Relaxed structures: InGaAlN3

In InGaAlN3, every N atom was replaced by P, As or Sb. Each began in the structure of InGaAlN3, and the atoms and the lattice relaxed within its symmetry.

InGaAlP3 (Cm), relaxed in PBE (VASP):
{"group": "Cm", "cell": {"a": 14.848, "b": 3.982, "c": 9.518, "beta": 105.64}, "sites": [["Al", "2a", 0.2792, 0.5, 0.5567], ["Al", "2a", 0.444, 0, 0.8862], ["Ga", "2a", 0.0514, 0, 0.6117], ["Ga", "2a", 0.3876, 0, 0.2849], ["In", "2a", 0.1076, 0, 0.2272], ["In", "2a", 0.2245, 0.5, 0.9395], ["P", "2a", 0.091, 0.5, 0.0589], ["P", "2a", 0.1482, 0.5, 0.6635], ["P", "2a", 0.2687, 0, 0.4129], ["P", "2a", 0.3312, 0, 0.0237], ["P", "2a", 0.4287, 0.5, 0.738], ["P", "2a", 0.4779, 0.5, 0.3567]]}

InGaAlAs3 (Cm), relaxed in PBE (VASP):
{"group": "Cm", "cell": {"a": 15.462, "b": 4.148, "c": 9.912, "beta": 105.7}, "sites": [["Al", "2a", 0.2792, 0.5, 0.5567], ["Al", "2a", 0.444, 0, 0.8865], ["As", "2a", 0.0914, 0.5, 0.0594], ["As", "2a", 0.1485, 0.5, 0.6643], ["As", "2a", 0.2683, 0, 0.4126], ["As", "2a", 0.3305, 0, 0.0229], ["As", "2a", 0.4286, 0.5, 0.7384], ["As", "2a", 0.4784, 0.5, 0.3562], ["Ga", "2a", 0.0515, 0, 0.6122], ["Ga", "2a", 0.3875, 0, 0.2846], ["In", "2a", 0.1077, 0, 0.2267], ["In", "2a", 0.2244, 0.5, 0.9396]]}

InGaAlSb3 (Cm), relaxed in PBE (VASP):
{"group": "Cm", "cell": {"a": 16.697, "b": 4.484, "c": 10.708, "beta": 105.77}, "sites": [["Al", "2a", 0.279, 0.5, 0.5566], ["Al", "2a", 0.444, 0, 0.887], ["Ga", "2a", 0.052, 0, 0.6121], ["Ga", "2a", 0.3877, 0, 0.2834], ["In", "2a", 0.1079, 0, 0.227], ["In", "2a", 0.2236, 0.5, 0.9402], ["Sb", "2a", 0.0925, 0.5, 0.062], ["Sb", "2a", 0.1487, 0.5, 0.6665], ["Sb", "2a", 0.2678, 0, 0.4103], ["Sb", "2a", 0.3283, 0, 0.0217], ["Sb", "2a", 0.4294, 0.5, 0.738], ["Sb", "2a", 0.4791, 0.5, 0.3553]]}
